Crystal record: In2GaNSb2 (P-4m2)

In2GaNSb2 was derived from In2GaAsSb2 (P-4m2; itself made from InSb by substitution) by replacing As by N.

We optimised the atoms and lattice with plane-wave r2SCAN in our DFT code, keeping the symmetry. For comparison we relaxed it with PBEsol (our DFT code) and the machine-learned potential PET-OMat-S.

Computing times, on virtual CPUs of a shared Intel Xeon server
Method | k-points | One run
r2SCAN (our DFT code) | 8×8×2 | 3.3 min on 1 CPU
PBEsol (our DFT code) | 8×8×2 | 1.7 min on 1 CPU
r2SCAN+rVV10+SOC (our DFT code) | 8×8×2 | 2.6 min on 4 CPUs
HSE06 (VASP) | 4×4×1 | not given
PET-OMat-S | n/a | under 1 s on 1 CPU
One run is the wall time to compute the 12-atom cell from scratch, at fixed geometry with those k-points, plus any analysis of its bands, orbitals and charges, which differs between methods.

The density of states is a broadened average over interpolated bands, and can be 20% or more from the value at the Fermi level itself.

Property | Method and value
Formation energy (eV/atom) | r2SCAN gives 0.069, PBEsol gives 0.165, PET-OMat-S gives 0.139
Volume per atom (Å³) | r2SCAN gives 25.48, PBEsol gives 25.17, PET-OMat-S gives 26.44
Bulk modulus (GPa) | PBEsol gives 63, PET-OMat-S gives 54
Density of states within 0.4 eV of E_F (states/eV per atom) | r2SCAN gives 0.22, PBEsol gives 0.28
Highest phonon at Γ (cm⁻¹) | r2SCAN gives 358, PBEsol gives 368, PET-OMat-S gives 361

It has no band gap in r2SCAN.

At 0 K, r2SCAN finds no imaginary vibration at the zone centre. In r2SCAN it is unstable against its elements.

The crystal is tetragonal, P-4m2 (No. 115), with a = 4.151 Å, c = 17.743 Å. Its sites are Ga 2g (0, 1/2, 0.0906); N 2e (0, 0, 0.3399); In 2g (0, 1/2, 0.3970), 2g (1/2, 0, 0.2850); Sb 2f (1/2, 1/2, 0.1784), 1a (0, 0, 0), 1c (1/2, 1/2, 1/2).